Relaxed structures: WMo2N3

A uniaxial stress strained WMo2N3 along [001]. Positive strain is tensile. Indices refer to the conventional cell of the ordered crystal (C2/m). On the hexagonal axes of the simpler crystal in which Mo and W aren't told apart, [001] is of the type <0001>. The atoms and the rest of the lattice relaxed, so that the only stress is the imposed one.

WMo2N3 (C2/m), -2.4% uniaxial strain along [001], relaxed in PBEsol:
{"group": "C2/m", "cell": {"a": 14.82, "b": 2.846, "c": 5.54, "beta": 90.03}, "sites": [["Mo", "2a", 0, 0, 0], ["Mo", "2c", 0, 0, 0.5], ["Mo", "4i", 0.1667, 0.5, 0.9999], ["N", "4i", 0.0563, 0.5, 0.2498], ["N", "4i", 0.1117, 0, 0.7497], ["N", "4i", 0.2223, 0, 0.2532], ["W", "4i", 0.1659, 0.5, 0.4999]]}

WMo2N3 (C2/m), -1.2% uniaxial strain along [001], relaxed in PBEsol:
{"group": "C2/m", "cell": {"a": 14.766, "b": 2.835, "c": 5.608, "beta": 90.03}, "sites": [["Mo", "2a", 0, 0, 0], ["Mo", "2c", 0, 0, 0.5], ["Mo", "4i", 0.1666, 0.5, 0.9999], ["N", "4i", 0.0563, 0.5, 0.2499], ["N", "4i", 0.1117, 0, 0.7497], ["N", "4i", 0.2223, 0, 0.2532], ["W", "4i", 0.1659, 0.5, 0.4999]]}

WMo2N3 (C2/m), +1.2% uniaxial strain along [001], relaxed in PBEsol:
{"group": "C2/m", "cell": {"a": 14.665, "b": 2.817, "c": 5.744, "beta": 90.03}, "sites": [["Mo", "2a", 0, 0, 0], ["Mo", "2c", 0, 0, 0.5], ["Mo", "4i", 0.1666, 0.5, 0.9998], ["N", "4i", 0.0564, 0.5, 0.2499], ["N", "4i", 0.1116, 0, 0.7497], ["N", "4i", 0.2223, 0, 0.2534], ["W", "4i", 0.1659, 0.5, 0.4999]]}

WMo2N3 (C2/m), +2.4% uniaxial strain along [001], relaxed in PBEsol:
{"group": "C2/m", "cell": {"a": 14.619, "b": 2.808, "c": 5.812, "beta": 90.03}, "sites": [["Mo", "2a", 0, 0, 0], ["Mo", "2c", 0, 0, 0.5], ["Mo", "4i", 0.1667, 0.5, 0.9996], ["N", "4i", 0.0564, 0.5, 0.2499], ["N", "4i", 0.1117, 0, 0.7498], ["N", "4i", 0.2223, 0, 0.2536], ["W", "4i", 0.1658, 0.5, 0.4997]]}

WMo2N3 (C2/m), +2.4% uniaxial strain along [001], other dimensions held, relaxed in PBEsol:
{"group": "C2/m", "cell": {"a": 14.714, "b": 2.826, "c": 5.812, "beta": 90.03}, "sites": [["Mo", "2a", 0, 0, 0], ["Mo", "2c", 0, 0, 0.5], ["Mo", "4i", 0.1666, 0.5, 0.9996], ["N", "4i", 0.0564, 0.5, 0.2499], ["N", "4i", 0.1117, 0, 0.7497], ["N", "4i", 0.2223, 0, 0.254], ["W", "4i", 0.1658, 0.5, 0.4997]]}
